Relaxed structures: Sc3Ru2Co

Superlattices of Sc3Ru2Co and Sc3Ru2Fe were built with (001) interfaces. Each has n planes of Co and then n of Fe, and n was varied. Each stands free: its atoms and lattice relaxed, so the two kinds of layer share one in-plane lattice. The two pure crystals are given unstrained, in the same structure.

Sc6Ru4FeCo (P4/mmm), 2 + 2 superlattice, spin-polarized, relaxed in PBEsol:
{"group": "P4/mmm", "cell": {"a": 3.147, "c": 37.689}, "sites": [["Co", "2h", 0.5, 0.5, 0.3753], ["Fe", "2h", 0.5, 0.5, 0.1254], ["Ru", "2h", 0.5, 0.5, 0.043], ["Ru", "2h", 0.5, 0.5, 0.2078], ["Ru", "2h", 0.5, 0.5, 0.2934], ["Ru", "2h", 0.5, 0.5, 0.4574], ["Sc", "1a", 0, 0, 0], ["Sc", "1b", 0, 0, 0.5], ["Sc", "2g", 0, 0, 0.0838], ["Sc", "2g", 0, 0, 0.167], ["Sc", "2g", 0, 0, 0.2509], ["Sc", "2g", 0, 0, 0.3348], ["Sc", "2g", 0, 0, 0.416]]}
